Relaxed structures: LuPO4

Films of LuPO4 with (001) faces were cut to different thicknesses. Each has the bulk's composition, and bare surfaces. The in-plane lattice was held at the bulk's, and all atoms relaxed.

LuPO4 (I41/a), relaxed in r2SCAN+rVV10:
{"group": "I4_1/a", "origin": 2, "cell": {"a": 4.751, "c": 10.952}, "sites": [["Lu", "4b", 0, 0.25, 0.625], ["O", "16f", 0.1298, 0.4939, 0.1998], ["P", "4a", 0, 0.25, 0.125]]}

The (001) surface of LuPO4 (I41/a), 5.5 Å film, relaxed in HSE06:
12
Lattice="4.7682 0 0 0 4.7682 0 0 0 17.3837" pbc="T T F"
O 1.304 0.766 6.467
O 3.465 4.002 6.467
P 2.384 0 7.232
Lu 0 2.384 7.404
O 3.089 1.126 8.08
O 1.679 3.642 8.08
O 0.705 1.126 9.304
O 4.063 3.642 9.304
Lu 2.384 2.384 9.979
P 0 0 10.152
O 3.688 0.766 10.917
O 1.08 4.002 10.917

The (001) surface of LuPO4 (I41/a), 5.5 Å film, relaxed in PBEsol:
12
Lattice="4.7567 0 0 0 4.7567 0 0 0 17.3837" pbc="T T F"
O 1.29 0.774 6.475
O 3.467 3.983 6.475
P 2.378 0 7.243
Lu 0 2.378 7.418
O 3.091 1.133 8.099
O 1.666 3.623 8.099
O 0.713 1.133 9.285
O 4.044 3.623 9.285
Lu 2.378 2.378 9.966
P 0 0 10.141
O 3.668 0.774 10.909
O 1.088 3.983 10.909

The (001) surface of LuPO4 (I41/a), 5.5 Å film, relaxed in r2SCAN:
12
Lattice="4.7625 0 0 0 4.7625 0 0 0 17.3837" pbc="T T F"
O 1.297 0.768 6.471
O 3.465 3.994 6.471
P 2.381 0 7.235
Lu 0 2.381 7.41
O 3.088 1.128 8.087
O 1.674 3.635 8.087
O 0.707 1.128 9.297
O 4.056 3.635 9.297
Lu 2.381 2.381 9.974
P 0 0 10.148
O 3.678 0.768 10.912
O 1.084 3.994 10.912

The (001) surface of LuPO4 (I41/a), 5.5 Å film, relaxed in r2SCAN+rVV10:
12
Lattice="4.7507 0 0 0 4.7507 0 0 0 17.3837" pbc="T T F"
O 1.291 0.766 6.474
O 3.459 3.984 6.474
P 2.375 0 7.24
Lu 0 2.375 7.411
O 3.08 1.127 8.092
O 1.671 3.624 8.092
O 0.705 1.127 9.291
O 4.046 3.624 9.291
Lu 2.375 2.375 9.973
P 0 0 10.144
O 3.667 0.766 10.91
O 1.084 3.984 10.91

The (001) surface of LuPO4 (I41/a), 8.2 Å film, relaxed in HSE06:
18
Lattice="4.7682 0 0 0 4.7682 0 0 0 20.122" pbc="T T F"
O 1.304 0.762 6.45
O 3.464 4.006 6.45
P 2.384 0 7.222
Lu 0 2.384 7.373
O 3.079 1.12 8.08
O 1.689 3.648 8.08
O 0.639 1.161 9.263
O 4.129 3.607 9.263
P 0 0 10.061
Lu 2.384 2.384 10.061
O 3.607 0.639 10.859
O 1.161 4.129 10.859
O 1.12 1.689 12.042
O 3.648 3.079 12.042
Lu 2.384 0 12.749
P 0 2.384 12.9
O 4.006 1.304 13.672
O 0.762 3.464 13.672

The (001) surface of LuPO4 (I41/a), 8.2 Å film, relaxed in PBEsol:
18
Lattice="4.7567 0 0 0 4.7567 0 0 0 20.122" pbc="T T F"
O 1.291 0.77 6.472
O 3.466 3.987 6.472
P 2.378 0 7.248
Lu 0 2.378 7.398
O 3.081 1.128 8.113
O 1.675 3.629 8.113
O 0.65 1.167 9.259
O 4.106 3.589 9.259
P 0 0 10.061
Lu 2.378 2.378 10.061
O 3.589 0.65 10.863
O 1.167 4.106 10.863
O 1.128 1.675 12.009
O 3.629 3.081 12.009
Lu 2.378 0 12.724
P 0 2.378 12.874
O 3.987 1.291 13.65
O 0.77 3.466 13.65

The (001) surface of LuPO4 (I41/a), 8.2 Å film, relaxed in r2SCAN:
18
Lattice="4.7625 0 0 0 4.7625 0 0 0 20.122" pbc="T T F"
O 1.298 0.764 6.461
O 3.465 3.998 6.461
P 2.381 0 7.233
Lu 0 2.381 7.384
O 3.078 1.123 8.094
O 1.685 3.639 8.094
O 0.643 1.163 9.262
O 4.119 3.6 9.262
P 0 0 10.061
Lu 2.381 2.381 10.061
O 3.6 0.643 10.86
O 1.163 4.119 10.86
O 1.123 1.685 12.028
O 3.639 3.078 12.028
Lu 2.381 0 12.738
P 0 2.381 12.889
O 3.998 1.298 13.661
O 0.764 3.465 13.661

The (001) surface of LuPO4 (I41/a), 8.2 Å film, relaxed in r2SCAN+rVV10:
18
Lattice="4.7507 0 0 0 4.7507 0 0 0 20.122" pbc="T T F"
O 1.291 0.762 6.47
O 3.459 3.989 6.47
P 2.375 0 7.244
Lu 0 2.375 7.39
O 3.069 1.122 8.105
O 1.681 3.628 8.105
O 0.643 1.161 9.261
O 4.108 3.589 9.261
P 0 0 10.061
Lu 2.375 2.375 10.061
O 3.589 0.643 10.861
O 1.161 4.108 10.861
O 1.122 1.681 12.017
O 3.628 3.069 12.017
Lu 2.375 0 12.732
P 0 2.375 12.878
O 3.989 1.291 13.652
O 0.762 3.459 13.652

The (001) surface of LuPO4 (I41/a), 11.0 Å film, relaxed in HSE06:
24
Lattice="4.7682 0 0 0 4.7682 0 0 0 22.8604" pbc="T T F"
O 1.304 0.762 6.438
O 3.464 4.007 6.438
P 2.384 0 7.21
Lu 0 2.384 7.362
O 3.077 1.12 8.069
O 1.691 3.648 8.069
O 0.633 1.162 9.249
O 4.136 3.606 9.249
Lu 2.384 2.384 10.04
P 0 0 10.053
O 3.611 0.622 10.864
O 1.157 4.146 10.864
O 1.157 1.762 11.996
O 3.611 3.006 11.996
Lu 2.384 0 12.821
P 0 2.384 12.808
O 4.136 1.222 13.611
O 0.633 3.546 13.611
O 1.691 1.264 14.791
O 3.077 3.505 14.791
Lu 0 0 15.499
P 2.384 2.384 15.65
O 3.464 1.623 16.422
O 1.304 3.146 16.422

The (001) surface of LuPO4 (I41/a), 11.0 Å film, relaxed in PBEsol:
24
Lattice="4.7567 0 0 0 4.7567 0 0 0 22.8604" pbc="T T F"
O 1.291 0.769 6.471
O 3.466 3.987 6.471
P 2.378 0 7.247
Lu 0 2.378 7.399
O 3.08 1.128 8.114
O 1.677 3.629 8.114
O 0.644 1.168 9.258
O 4.113 3.588 9.258
P 0 0 10.066
Lu 2.378 2.378 10.051
O 3.593 0.633 10.881
O 1.163 4.124 10.881
O 1.163 1.746 11.979
O 3.593 3.011 11.979
Lu 2.378 0 12.81
P 0 2.378 12.795
O 4.113 1.21 13.603
O 0.644 3.547 13.603
O 1.677 1.251 14.746
O 3.08 3.506 14.746
Lu 0 0 15.462
P 2.378 2.378 15.613
O 3.466 1.609 16.389
O 1.291 3.148 16.389

The (001) surface of LuPO4 (I41/a), 11.0 Å film, relaxed in r2SCAN:
24
Lattice="4.7625 0 0 0 4.7625 0 0 0 22.8604" pbc="T T F"
O 1.297 0.763 6.455
O 3.465 3.999 6.455
P 2.381 0 7.227
Lu 0 2.381 7.378
O 3.075 1.123 8.089
O 1.687 3.639 8.089
O 0.637 1.164 9.254
O 4.126 3.599 9.254
Lu 2.381 2.381 10.045
P 0 0 10.059
O 3.604 0.626 10.871
O 1.159 4.137 10.871
O 1.159 1.756 11.989
O 3.604 3.007 11.989
Lu 2.381 0 12.816
P 0 2.381 12.801
O 4.126 1.218 13.606
O 0.637 3.545 13.606
O 1.687 1.258 14.771
O 3.075 3.504 14.771
Lu 0 0 15.482
P 2.381 2.381 15.634
O 3.465 1.618 16.406
O 1.297 3.144 16.406

The (001) surface of LuPO4 (I41/a), 11.0 Å film, relaxed in r2SCAN+rVV10:
24
Lattice="4.7507 0 0 0 4.7507 0 0 0 22.8604" pbc="T T F"
O 1.291 0.761 6.469
O 3.459 3.99 6.469
P 2.375 0 7.243
Lu 0 2.375 7.391
O 3.067 1.122 8.106
O 1.683 3.628 8.106
O 0.636 1.162 9.26
O 4.115 3.588 9.26
P 0 0 10.065
Lu 2.375 2.375 10.05
O 3.593 0.625 10.877
O 1.158 4.125 10.877
O 1.158 1.75 11.983
O 3.593 3.001 11.983
Lu 2.375 0 12.81
P 0 2.375 12.795
O 4.115 1.213 13.601
O 0.636 3.538 13.601
O 1.683 1.253 14.754
O 3.067 3.498 14.754
Lu 0 0 15.47
P 2.375 2.375 15.617
O 3.459 1.615 16.391
O 1.291 3.136 16.391

The (001) surface of LuPO4 (I41/a), 13.7 Å film, relaxed in HSE06:
30
Lattice="4.7682 0 0 0 4.7682 0 0 0 25.5987" pbc="T T F"
O 1.304 0.762 6.426
O 3.464 4.007 6.426
P 2.384 0 7.198
Lu 0 2.384 7.35
O 3.077 1.12 8.058
O 1.691 3.648 8.058
O 0.632 1.162 9.237
O 4.136 3.606 9.237
P 0 0 10.04
Lu 2.384 2.384 10.028
O 3.612 0.62 10.853
O 1.157 4.148 10.853
O 1.158 1.769 11.983
O 3.61 3 11.983
Lu 2.384 0 12.799
P 0 2.384 12.799
O 4.153 1.226 13.616
O 0.615 3.542 13.616
O 1.764 1.227 14.746
O 3.005 3.541 14.746
Lu 0 0 15.57
P 2.384 2.384 15.559
O 3.547 1.752 16.362
O 1.222 3.016 16.362
O 1.264 0.693 17.541
O 3.504 4.075 17.541
Lu 0 2.384 18.249
P 2.384 0 18.4
O 3.146 1.08 19.173
O 1.623 3.688 19.173

The (001) surface of LuPO4 (I41/a), 13.7 Å film, relaxed in PBEsol:
30
Lattice="4.7567 0 0 0 4.7567 0 0 0 25.5987" pbc="T T F"
O 1.291 0.769 6.471
O 3.466 3.987 6.471
P 2.378 0 7.247
Lu 0 2.378 7.398
O 3.08 1.128 8.114
O 1.677 3.629 8.114
O 0.644 1.168 9.257
O 4.113 3.588 9.257
P 0 0 10.064
Lu 2.378 2.378 10.051
O 3.594 0.631 10.881
O 1.163 4.125 10.881
O 1.164 1.752 11.978
O 3.592 3.005 11.978
Lu 2.378 0 12.799
P 0 2.378 12.799
O 4.13 1.214 13.621
O 0.626 3.543 13.621
O 1.747 1.216 14.717
O 3.01 3.541 14.717
Lu 0 0 15.547
P 2.378 2.378 15.534
O 3.547 1.735 16.342
O 1.21 3.022 16.342
O 1.251 0.701 17.485
O 3.506 4.055 17.485
Lu 0 2.378 18.2
P 2.378 0 18.351
O 3.148 1.087 19.128
O 1.609 3.669 19.128

The (001) surface of LuPO4 (I41/a), 13.7 Å film, relaxed in r2SCAN:
30
Lattice="4.7625 0 0 0 4.7625 0 0 0 25.5987" pbc="T T F"
O 1.297 0.763 6.449
O 3.465 3.999 6.449
P 2.381 0 7.221
Lu 0 2.381 7.372
O 3.075 1.123 8.083
O 1.687 3.639 8.083
O 0.636 1.164 9.247
O 4.126 3.599 9.247
Lu 2.381 2.381 10.039
P 0 0 10.052
O 3.604 0.624 10.865
O 1.159 4.139 10.865
O 1.16 1.762 11.982
O 3.602 3 11.982
Lu 2.381 0 12.799
P 0 2.381 12.799
O 4.144 1.221 13.617
O 0.619 3.541 13.617
O 1.757 1.223 14.733
O 3.005 3.54 14.733
P 2.381 2.381 15.547
Lu 0 0 15.56
O 3.545 1.745 16.351
O 1.218 3.017 16.351
O 1.258 0.694 17.516
O 3.504 4.068 17.516
Lu 0 2.381 18.227
P 2.381 0 18.378
O 3.144 1.084 19.15
O 1.618 3.679 19.15

The (001) surface of LuPO4 (I41/a), 13.7 Å film, relaxed in r2SCAN+rVV10:
30
Lattice="4.7507 0 0 0 4.7507 0 0 0 25.5987" pbc="T T F"
O 1.291 0.761 6.469
O 3.459 3.99 6.469
P 2.375 0 7.243
Lu 0 2.375 7.39
O 3.067 1.122 8.106
O 1.683 3.628 8.106
O 0.636 1.163 9.259
O 4.115 3.588 9.259
P 0 0 10.064
Lu 2.375 2.375 10.05
O 3.593 0.624 10.877
O 1.158 4.127 10.877
O 1.159 1.757 11.981
O 3.592 2.994 11.981
Lu 2.375 0 12.799
P 0 2.375 12.799
O 4.132 1.216 13.617
O 0.619 3.535 13.617
O 1.751 1.218 14.721
O 2.999 3.533 14.721
Lu 0 0 15.548
P 2.375 2.375 15.535
O 3.538 1.74 16.34
O 1.213 3.011 16.34
O 1.253 0.692 17.492
O 3.498 4.059 17.492
Lu 0 2.375 18.209
P 2.375 0 18.356
O 3.136 1.084 19.129
O 1.615 3.667 19.129
